Relaxed structures: Fe2Co5Ni3

The amount of Pt in Fe2Co5Ni3 was varied, by putting it in place of one Co atom (site 5 of 5) in cells of 40 and 10 atoms. In each cell the atoms and the lattice relaxed.

Fe2Co5Ni3 (P3m1), spin-polarized, relaxed in PBEsol:
{"group": "P3m1", "cell": {"a": 2.452, "c": 20.096}, "sites": [["Co", "1b", "1/3", "2/3", 0.5512], ["Co", "1b", "1/3", "2/3", 0.7489], ["Co", "1c", "2/3", "1/3", 0.2509], ["Co", "1c", "2/3", "1/3", 0.4531], ["Co", "1c", "2/3", "1/3", 0.651], ["Fe", "1b", "1/3", "2/3", 0.149], ["Fe", "1b", "1/3", "2/3", 0.3507], ["Ni", "1b", "1/3", "2/3", 0.9484], ["Ni", "1c", "2/3", "1/3", 0.0491], ["Ni", "1c", "2/3", "1/3", 0.8477]]}

Pt substituting for Co (site 5 of 5) in Fe2Co5Ni3 (P3m1), 5% Pt, spin-polarized, relaxed in PBEsol:
{"group": "P3m1", "cell": {"a": 4.936, "c": 20.193}, "sites": [["Co", "1a", 0, 0, 0.5496], ["Co", "1c", "2/3", "1/3", 0.2505], ["Co", "1c", "2/3", "1/3", 0.4522], ["Co", "1c", "2/3", "1/3", 0.6499], ["Co", "3d", 0.0023, 0.5012, 0.7487], ["Co", "3d", 0.1666, 0.3333, 0.2505], ["Co", "3d", 0.1668, 0.3336, 0.4525], ["Co", "3d", 0.169, 0.3381, 0.6478], ["Co", "3d", 0.5004, 0.0008, 0.5501], ["Fe", "1a", 0, 0, 0.1489], ["Fe", "1a", 0, 0, 0.3508], ["Fe", "3d", 0, 0.5, 0.3506], ["Fe", "3d", 0.5, 0.0001, 0.149], ["Ni", "1a", 0, 0, 0.9501], ["Ni", "1c", "2/3", "1/3", 0.0498], ["Ni", "1c", "2/3", "1/3", 0.8486], ["Ni", "3d", 0.1667, 0.3334, 0.0499], ["Ni", "3d", 0.169, 0.3379, 0.8512], ["Ni", "3d", 0.5004, 0.0009, 0.95], ["Pt", "1a", 0, 0, 0.7491]]}

Pt substituting for Co (site 5 of 5) in Fe2Co5Ni3 (P3m1), 20% Pt, spin-polarized, relaxed in PBEsol:
10
Lattice="2.53 0 0 -1.265 2.191 0 0 0 20.233" pbc="T T T"
Ni 1.265 0.73 1.08
Fe 0 1.461 3.057
Co 1.265 0.73 5.065
Fe 0 1.461 7.054
Co 1.265 0.73 9.07
Co 0 1.461 11.031
Co 1.265 0.73 12.952
Pt 0 1.461 15.151
Ni 1.265 0.73 17.375
Ni 0 1.461 19.331
